Relaxed structures: SrGe2Br6

In SrGe2Br6, a fraction x of the Br atoms was replaced by Cl. Every composition used one cell of 9 atoms with 6 of these sites, and the atoms and the lattice relaxed.

SrGe2Br6 (C2/m), relaxed in SCAN+rVV10 (VASP):
{"group": "C2/m", "cell": {"a": 17.17, "b": 4.183, "c": 8.017, "beta": 98.19}, "sites": [["Br", "4i", 0.005, 0.5, 0.2692], ["Br", "4i", 0.1661, 0, 0.5859], ["Br", "4i", 0.1786, 0, 0.109], ["Ge", "4i", 0.1721, 0.5, 0.344], ["Sr", "2a", 0, 0, 0]]}

SrGe2Br5Cl (Cm), unstable to distortion according to a learned potential, relaxed in rVV10 (our DFT code):
{"group": "Cm", "cell": {"a": 17.095, "b": 4.21, "c": 7.969, "beta": 97.03}, "sites": [["Br", "2a", 0.0021, 0.5, 0.2682], ["Br", "2a", 0.1631, 0, 0.5843], ["Br", "2a", 0.3227, 0.5, 0.9036], ["Br", "2a", 0.3363, 0.5, 0.4112], ["Br", "2a", 0.4983, 0, 0.7253], ["Cl", "2a", 0.1725, 0, 0.1112], ["Ge", "2a", 0.1703, 0.5, 0.3377], ["Ge", "2a", 0.3302, 0, 0.6609], ["Sr", "2a", 0.0045, 0, 0.9978]]}

SrGe2Br5Cl (Cm), unstable to distortion according to a learned potential, relaxed in SCAN+rVV10 (VASP):
{"group": "Cm", "cell": {"a": 17.047, "b": 4.151, "c": 7.997, "beta": 98.28}, "sites": [["Br", "2a", 0.0048, 0.5, 0.2685], ["Br", "2a", 0.1644, 0, 0.5797], ["Br", "2a", 0.3224, 0.5, 0.8958], ["Br", "2a", 0.3353, 0.5, 0.4151], ["Br", "2a", 0.4957, 0, 0.7269], ["Cl", "2a", 0.1727, 0, 0.1174], ["Ge", "2a", 0.1718, 0.5, 0.3393], ["Ge", "2a", 0.3289, 0, 0.6586], ["Sr", "2a", 0.004, 0, 0.9988]]}

SrGe2Br3Cl3 (Cm), unstable to distortion according to a learned potential, relaxed in rVV10 (our DFT code):
{"group": "Cm", "cell": {"a": 16.966, "b": 4.194, "c": 7.507, "beta": 94.12}, "sites": [["Br", "2a", 0.1625, 0, 0.0678], ["Br", "2a", 0.3478, 0.5, 0.3731], ["Br", "2a", 0.4958, 0, 0.7762], ["Cl", "2a", 0.0193, 0.5, 0.314], ["Cl", "2a", 0.1776, 0, 0.57], ["Cl", "2a", 0.3163, 0.5, 0.8704], ["Ge", "2a", 0.172, 0.5, 0.3211], ["Ge", "2a", 0.3338, 0, 0.646], ["Sr", "2a", 0.4749, 0.5, 0.0614]]}

SrGe2Br3Cl3 (Cm), unstable to distortion according to a learned potential, relaxed in SCAN+rVV10 (VASP):
{"group": "Cm", "cell": {"a": 16.976, "b": 4.136, "c": 7.443, "beta": 94.8}, "sites": [["Br", "2a", 0.1584, 0, 0.0647], ["Br", "2a", 0.3494, 0.5, 0.375], ["Br", "2a", 0.4933, 0, 0.7864], ["Cl", "2a", 0.0253, 0.5, 0.3227], ["Cl", "2a", 0.1821, 0, 0.5624], ["Cl", "2a", 0.3148, 0.5, 0.8652], ["Ge", "2a", 0.1721, 0.5, 0.3111], ["Ge", "2a", 0.3329, 0, 0.6432], ["Sr", "2a", 0.4716, 0.5, 0.0693]]}

SrGe2BrCl5 (Cm), unstable to distortion according to a learned potential, relaxed in rVV10 (our DFT code):
{"group": "Cm", "cell": {"a": 16.465, "b": 4.169, "c": 7.29, "beta": 90.23}, "sites": [["Br", "2a", 0.325, 0.5, 0.5808], ["Cl", "2a", 0.0059, 0.5, 0.8], ["Cl", "2a", 0.152, 0, 0.362], ["Cl", "2a", 0.1833, 0, 0.86], ["Cl", "2a", 0.3431, 0.5, 0.0686], ["Cl", "2a", 0.4804, 0, 0.3293], ["Ge", "2a", 0.1589, 0.5, 0.6324], ["Ge", "2a", 0.3269, 0, 0.3025], ["Sr", "2a", 0.0244, 0, 0.0645]]}

SrGe2BrCl5 (Cm), unstable to distortion according to a learned potential, relaxed in SCAN+rVV10 (VASP):
{"group": "Cm", "cell": {"a": 16.517, "b": 4.105, "c": 7.211, "beta": 90.54}, "sites": [["Br", "2a", 0.3222, 0.5, 0.4313], ["Cl", "2a", 0.0096, 0.5, 0.1976], ["Cl", "2a", 0.1479, 0, 0.6271], ["Cl", "2a", 0.1853, 0, 0.1357], ["Cl", "2a", 0.3477, 0.5, 0.9376], ["Cl", "2a", 0.4737, 0, 0.6681], ["Ge", "2a", 0.1604, 0.5, 0.3634], ["Ge", "2a", 0.3264, 0, 0.7089], ["Sr", "2a", 0.0269, 0, 0.9303]]}

SrGe2Cl6 (C2/m), unstable to distortion according to a learned potential, relaxed in rVV10 (our DFT code):
{"group": "C2/m", "cell": {"a": 16.049, "b": 4.213, "c": 7.191, "beta": 96.18}, "sites": [["Cl", "4i", 0.0129, 0.5, 0.2699], ["Cl", "4i", 0.1683, 0, 0.8487], ["Cl", "4i", 0.1837, 0, 0.3504], ["Ge", "4i", 0.1579, 0.5, 0.6119], ["Sr", "2a", 0, 0, 0]]}

SrGe2Cl6 (C2/m), unstable to distortion according to a learned potential, relaxed in SCAN+rVV10 (VASP):
{"group": "C2/m", "cell": {"a": 15.907, "b": 4.15, "c": 7.181, "beta": 95.35}, "sites": [["Cl", "4i", 0.0134, 0.5, 0.2694], ["Cl", "4i", 0.1693, 0, 0.8451], ["Cl", "4i", 0.1859, 0, 0.3533], ["Ge", "4i", 0.159, 0.5, 0.6136], ["Sr", "2a", 0, 0, 0]]}
